Relaxed structures: ZrTiV4Si12

Shear strain was applied to ZrTiV4Si12 between [100] and [010]. The strain is the decrease of the right angle between them, in hundredths of a radian. Indices refer to the conventional cell of the ordered crystal (P2). Only the atoms relaxed in the strained cells.

ZrTiV4Si12 (P2), relaxed in PBEsol (VASP):
{"group": "P2", "cell": {"a": 4.626, "b": 6.433, "c": 8.059, "beta": 90.39}, "sites": [["Si", "2e", 0.0012, 0.8426, 0.3251], ["Si", "2e", 0.0102, 0.501, 0.1636], ["Si", "2e", 0.2482, 0.1639, 0.0852], ["Si", "2e", 0.2612, 0.156, 0.4122], ["Si", "2e", 0.4898, 0.4992, 0.322], ["Si", "2e", 0.4985, 0.8374, 0.1675], ["Ti", "1c", 0.5, 0.5005, 0], ["V", "1a", 0, 0.8351, 0], ["V", "1d", 0.5, 0.8286, 0.5], ["V", "2e", 0.249, 0.1679, 0.7523], ["Zr", "1b", 0, 0.4996, 0.5]]}

ZrTiV4Si12 (P2), relaxed in vdW-DF-cx (SIESTA):
{"group": "P2", "cell": {"a": 4.653, "b": 6.476, "c": 8.106, "beta": 90.4}, "sites": [["Si", "2e", 0.0009, 0.8424, 0.3255], ["Si", "2e", 0.0101, 0.5009, 0.1637], ["Si", "2e", 0.2482, 0.1639, 0.0853], ["Si", "2e", 0.2607, 0.1563, 0.4125], ["Si", "2e", 0.4896, 0.4994, 0.3221], ["Si", "2e", 0.4985, 0.8374, 0.1675], ["Ti", "1c", 0.5, 0.5004, 0], ["V", "1a", 0, 0.835, 0], ["V", "1d", 0.5, 0.8286, 0.5], ["V", "2e", 0.2492, 0.1679, 0.7523], ["Zr", "1b", 0, 0.4996, 0.5]]}

ZrTiV4Si12 (P2), +0.75% shear strain between [100] and [010], relaxed in r2SCAN (VASP):
18
Lattice="4.6429 0.0174 -0.0026 0.0242 6.44 0 -0.0598 -0.0002 8.093" pbc="T T T"
Ti 2.328 3.231 0.001
V 0.024 5.377 0.002
Si 1.148 1.056 0.69
Si 0.055 3.226 1.327
Si 2.327 5.405 1.361
V 3.476 1.096 1.998
Si 2.255 3.225 2.597
Si 0.017 5.43 2.623
Si 1.197 1.005 3.321
Zr 4.62 3.235 4.046
V 2.315 5.345 4.047
Si 3.392 1.015 4.76
Si 2.344 3.225 5.497
Si 4.618 5.447 5.471
V 1.116 1.086 6.087
Si 2.306 5.406 6.733
Si 4.545 3.243 6.767
Si 3.443 1.064 7.392

ZrTiV4Si12 (P2), +0.75% shear strain between [100] and [010], relaxed in PBEsol (VASP):
18
Lattice="4.6266 0.0174 0 0.0241 6.4328 0 -0.0552 -0.0002 8.0588" pbc="T T T"
Ti 2.32 3.228 0.002
V 0.024 5.372 0.002
Si 1.147 1.059 0.682
Si 0.046 3.223 1.321
Si 2.322 5.395 1.353
V 3.465 1.093 1.993
Si 2.256 3.22 2.597
Si 0.013 5.42 2.622
Si 1.189 1.007 3.317
Zr 4.606 3.231 4.032
V 2.309 5.339 4.031
Si 3.389 1.017 4.732
Si -0.017 5.42 5.441
Si 2.331 3.22 5.466
V 1.115 1.084 6.06
Si 4.541 3.24 6.742
Si 2.299 5.396 6.711
Si 3.432 1.067 7.367

ZrTiV4Si12 (P2), +0.75% shear strain between [100] and [010], relaxed in vdW-DF-cx (SIESTA):
18
Lattice="4.6526 0.0175 -0.0002 0.0242 6.476 0 -0.0559 -0.0002 8.1055" pbc="T T T"
Ti 2.333 3.249 0.002
V 0.024 5.407 0.002
Si 1.154 1.067 0.687
Si 0.046 3.244 1.328
Si 2.335 5.431 1.36
V 3.484 1.101 2.004
Si 2.268 3.243 2.613
Si 0.012 5.455 2.641
Si 1.193 1.016 3.338
Zr 4.632 3.253 4.055
V 2.321 5.375 4.055
Si 3.41 1.026 4.757
Si 2.345 3.243 5.497
Si -0.017 5.455 5.469
V 1.122 1.091 6.094
Si 2.312 5.431 6.75
Si 4.567 3.261 6.781
Si 3.45 1.074 7.409

ZrTiV4Si12 (P2), +1.5% shear strain between [100] and [010], relaxed in r2SCAN (VASP):
18
Lattice="4.6429 0.0348 -0.0026 0.0484 6.44 0 -0.0598 -0.0004 8.093" pbc="T T T"
Ti 2.335 3.239 0.003
V 0.049 5.377 0.003
Si 1.151 1.061 0.686
Si 0.063 3.226 1.329
Si 2.353 5.414 1.364
V 3.481 1.109 1.995
Si 2.263 3.234 2.599
Si 0.042 5.429 2.625
Si 1.2 1.008 3.317
Zr 4.626 3.253 4.048
V 2.337 5.353 4.049
Si 3.395 1.029 4.756
Si 2.352 3.233 5.499
Si 0 5.429 5.476
V 1.12 1.09 6.084
Si 2.331 5.414 6.736
Si 4.553 3.26 6.769
Si 3.447 1.076 7.388

ZrTiV4Si12 (P2), +1.5% shear strain between [100] and [010], relaxed in PBEsol (VASP):
18
Lattice="4.6266 0.0347 0 0.0482 6.4328 0 -0.0552 -0.0004 8.0588" pbc="T T T"
Ti 2.327 3.237 0.005
V 0.048 5.372 0.004
Si 1.151 1.064 0.678
Si 0.054 3.223 1.322
Si 2.347 5.404 1.355
V 3.47 1.107 1.99
Si 2.264 3.229 2.599
Si 0.039 5.42 2.624
Si 1.192 1.01 3.312
Zr 4.613 3.249 4.034
V 2.331 5.348 4.033
Si 3.392 1.031 4.727
Si 0.009 5.42 5.443
Si 2.339 3.228 5.468
V 1.12 1.087 6.056
Si 4.549 3.257 6.744
Si 2.324 5.405 6.713
Si 3.435 1.079 7.363

ZrTiV4Si12 (P2), +1.5% shear strain between [100] and [010], relaxed in vdW-DF-cx (SIESTA):
18
Lattice="4.6526 0.0349 -0.0002 0.0485 6.476 0 -0.0559 -0.0004 8.1055" pbc="T T T"
Ti 2.34 3.258 0.005
V 0.049 5.407 0.004
Si 1.158 1.071 0.682
Si 0.054 3.245 1.33
Si 2.36 5.44 1.363
V 3.489 1.115 2.001
Si 2.276 3.252 2.614
Si 0.037 5.455 2.643
Si 1.197 1.019 3.333
Zr 4.639 3.27 4.057
V 2.344 5.383 4.057
Si 3.413 1.04 4.752
Si 2.353 3.251 5.499
Si 0.009 5.455 5.471
V 1.126 1.095 6.091
Si 4.576 3.278 6.783
Si 2.337 5.44 6.752
Si 3.454 1.086 7.405

ZrTiV4Si12 (P2), +2.25% shear strain between [100] and [010], relaxed in r2SCAN (VASP):
18
Lattice="4.6429 0.0521 -0.0026 0.0726 6.44 0 -0.0598 -0.0006 8.093" pbc="T T T"
Ti 2.342 3.248 0.006
V 0.073 5.377 0.005
Si 1.155 1.066 0.681
Si 0.071 3.226 1.33
Si 2.378 5.422 1.366
V 3.485 1.123 1.992
Si 2.272 3.243 2.601
Si 0.068 5.429 2.627
Si 1.204 1.012 3.312
Zr 4.633 3.27 4.05
V 2.36 5.362 4.051
Si 3.398 1.043 4.751
Si 2.36 3.241 5.501
Si 0.026 5.429 5.478
V 1.125 1.094 6.081
Si 2.355 5.423 6.738
Si 4.562 3.277 6.77
Si 3.451 1.088 7.383

ZrTiV4Si12 (P2), +2.25% shear strain between [100] and [010], relaxed in PBEsol (VASP):
18
Lattice="4.6266 0.0521 0 0.0723 6.4328 0 -0.0552 -0.0006 8.0588" pbc="T T T"
Ti 2.334 3.246 0.007
V 0.072 5.372 0.006
Si 1.155 1.069 0.673
Si 0.062 3.224 1.324
Si 2.373 5.412 1.357
V 3.474 1.12 1.986
Si 2.272 3.238 2.601
Si 0.064 5.42 2.627
Si 1.195 1.014 3.307
Zr 4.62 3.266 4.036
V 2.354 5.356 4.035
Si 3.395 1.045 4.722
Si 0.035 5.42 5.445
Si 2.346 3.237 5.47
V 1.124 1.091 6.053
Si 4.558 3.274 6.746
Si 2.349 5.413 6.716
Si 3.439 1.091 7.358

ZrTiV4Si12 (P2), +2.25% shear strain between [100] and [010], relaxed in vdW-DF-cx (SIESTA):
18
Lattice="4.6526 0.0524 -0.0002 0.0727 6.476 0 -0.0559 -0.0006 8.1055" pbc="T T T"
Ti 2.348 3.267 0.007
V 0.073 5.407 0.006
Si 1.162 1.076 0.678
Si 0.062 3.245 1.332
Si 2.385 5.448 1.365
V 3.493 1.128 1.997
Si 2.284 3.261 2.617
Si 0.063 5.455 2.645
Si 1.2 1.023 3.329
Zr 4.645 3.288 4.059
V 2.367 5.392 4.059
Si 3.416 1.054 4.748
Si 2.361 3.26 5.501
Si 0.035 5.455 5.473
V 1.13 1.099 6.087
Si 4.584 3.295 6.785
Si 2.362 5.449 6.755
Si 3.458 1.099 7.4
